Relaxed structures: CrO2

The crystal structure of CrO2 was changed from rutile to Pbcn, Pnnm or fluorite. The composition was held, and the atoms and the lattice relaxed within each structure's symmetry.

CrO2 (Pbcn), spin-polarized, relaxed in PBEsol (Quantum ESPRESSO):
{"group": "Pbcn", "cell": {"a": 4.27, "b": 5.345, "c": 4.818}, "sites": [["Cr", "4c", 0, 0.1463, 0.25], ["O", "8d", 0.2346, 0.1179, 0.9178]]}
